Relaxed structures: Sn3Cl4Br2

In Sn3Cl4Br2, every Sn atom was replaced by Ge or Pb. Each began in the structure of Sn3Cl4Br2, and the atoms and the lattice relaxed within its symmetry.

Sn3Cl4Br2 (P-3m1), unstable to distortion according to a learned potential, relaxed in rev-vdW-DF2 (VASP):
{"group": "P-3m1", "cell": {"a": 4.319, "c": 17.299}, "sites": [["Br", "2d", "1/3", "2/3", 0.5858], ["Cl", "2c", 0, 0, 0.2335], ["Cl", "2d", "1/3", "2/3", 0.0833], ["Sn", "1a", 0, 0, 0], ["Sn", "2d", "1/3", "2/3", 0.3163]]}

Sn3Cl4Br2 (P-3m1), unstable to distortion according to a learned potential, relaxed in SCAN+rVV10 (VASP):
{"group": "P-3m1", "cell": {"a": 4.349, "c": 16.763}, "sites": [["Br", "2d", "1/3", "2/3", 0.5869], ["Cl", "2c", 0, 0, 0.2332], ["Cl", "2d", "1/3", "2/3", 0.0832], ["Sn", "1a", 0, 0, 0], ["Sn", "2d", "1/3", "2/3", 0.3151]]}

Ge3Cl4Br2 (P-3m1), unstable to distortion according to a learned potential, relaxed in rev-vdW-DF2 (VASP):
{"group": "P-3m1", "cell": {"a": 3.933, "c": 18.067}, "sites": [["Br", "2d", "1/3", "2/3", 0.5864], ["Cl", "2c", 0, 0, 0.2405], ["Cl", "2d", "1/3", "2/3", 0.081], ["Ge", "1a", 0, 0, 0], ["Ge", "2d", "1/3", "2/3", 0.321]]}

Ge3Cl4Br2 (P-3m1), unstable to distortion according to a learned potential, relaxed in SCAN+rVV10 (VASP):
{"group": "P-3m1", "cell": {"a": 3.904, "c": 18.029}, "sites": [["Br", "2d", "1/3", "2/3", 0.5867], ["Cl", "2c", 0, 0, 0.2411], ["Cl", "2d", "1/3", "2/3", 0.081], ["Ge", "1a", 0, 0, 0], ["Ge", "2d", "1/3", "2/3", 0.3212]]}

Pb3Cl4Br2 (P-3m1), relaxed in rev-vdW-DF2 (VASP):
{"group": "P-3m1", "cell": {"a": 4.995, "c": 12.501}, "sites": [["Br", "2d", "1/3", "2/3", 0.5876], ["Cl", "2c", 0, 0, 0.2385], ["Cl", "2d", "1/3", "2/3", 0.0788], ["Pb", "1a", 0, 0, 0], ["Pb", "2d", "1/3", "2/3", 0.3183]]}

Pb3Cl4Br2 (P-3m1), relaxed in SCAN+rVV10 (VASP):
{"group": "P-3m1", "cell": {"a": 4.962, "c": 12.507}, "sites": [["Br", "2d", "1/3", "2/3", 0.589], ["Cl", "2c", 0, 0, 0.2366], ["Cl", "2d", "1/3", "2/3", 0.0792], ["Pb", "1a", 0, 0, 0], ["Pb", "2d", "1/3", "2/3", 0.3168]]}

Ge3Cl4Br2 (P-3m1), held on the lattice of Sn3Cl4Br2, relaxed in r2SCAN+rVV10 (VASP):
{"group": "P-3m1", "cell": {"a": 4.35, "c": 16.729}, "sites": [["Br", "2d", "1/3", "2/3", 0.6075], ["Cl", "2c", 0, 0, 0.2339], ["Cl", "2d", "1/3", "2/3", 0.0721], ["Ge", "1a", 0, 0, 0], ["Ge", "2d", "1/3", "2/3", 0.3054]]}

Ge3Cl4Br2 (P-3m1), held on the lattice of Sn3Cl4Br2, relaxed in rev-vdW-DF2 (VASP):
{"group": "P-3m1", "cell": {"a": 4.319, "c": 17.297}, "sites": [["Br", "2d", "1/3", "2/3", 0.6014], ["Cl", "2c", 0, 0, 0.2396], ["Cl", "2d", "1/3", "2/3", 0.0728], ["Ge", "1a", 0, 0, 0], ["Ge", "2d", "1/3", "2/3", 0.3118]]}

Ge3Cl4Br2 (P-3m1), held on the lattice of Sn3Cl4Br2, relaxed in SCAN+rVV10 (VASP):
{"group": "P-3m1", "cell": {"a": 4.349, "c": 16.768}, "sites": [["Br", "2d", "1/3", "2/3", 0.6079], ["Cl", "2c", 0, 0, 0.2338], ["Cl", "2d", "1/3", "2/3", 0.0724], ["Ge", "1a", 0, 0, 0], ["Ge", "2d", "1/3", "2/3", 0.3052]]}
